Relaxed structures: ZnGeAs2

The crystal structure of ZnGeAs2 was changed from I-42d to R3m or P-4m2. The composition was held, and the atoms and the lattice relaxed within each structure's symmetry.

ZnGeAs2 (I-42d), relaxed in PBE (CP2K):
{"group": "I-42d", "cell": {"a": 5.779, "c": 11.408}, "sites": [["As", "8d", 0.2498, 0.75, 0.625], ["Ge", "4b", 0, 0, 0.5], ["Zn", "4a", 0, 0, 0]]}

ZnGeAs2 (R3m), relaxed in PBEsol (VASP):
{"group": "R3m", "cell": {"a": 4.015, "c": 19.441}, "sites": [["As", "3a", 0, 0, 0.1303], ["As", "3a", 0, 0, 0.6208], ["Ge", "3a", 0, 0, 0.0071], ["Zn", "3a", 0, 0, 0.4917]]}

ZnGeAs2 (R3m), relaxed in LDA (GPAW):
{"group": "R3m", "cell": {"a": 3.971, "c": 19.223}, "sites": [["As", "3a", 0, 0, 0.1307], ["As", "3a", 0, 0, 0.6204], ["Ge", "3a", 0, 0, 0.007], ["Zn", "3a", 0, 0, 0.492]]}

ZnGeAs2 (R3m), relaxed in PBE (CP2K):
{"group": "R3m", "cell": {"a": 4.093, "c": 19.872}, "sites": [["As", "3a", 0, 0, 0.3787], ["As", "3a", 0, 0, 0.8702], ["Ge", "3a", 0, 0, 0.9926], ["Zn", "3a", 0, 0, 0.5085]]}

ZnGeAs2 (P-4m2), relaxed in LDA (GPAW):
{"group": "P-4m2", "cell": {"a": 3.943, "c": 5.589}, "sites": [["As", "2g", 0, 0.5, 0.2396], ["Ge", "1d", 0, 0, 0.5], ["Zn", "1b", 0.5, 0.5, 0]]}

ZnGeAs2 (P-4m2), relaxed in PBE (CP2K):
{"group": "P-4m2", "cell": {"a": 4.059, "c": 5.78}, "sites": [["As", "2g", 0, 0.5, 0.2424], ["Ge", "1d", 0, 0, 0.5], ["Zn", "1b", 0.5, 0.5, 0]]}
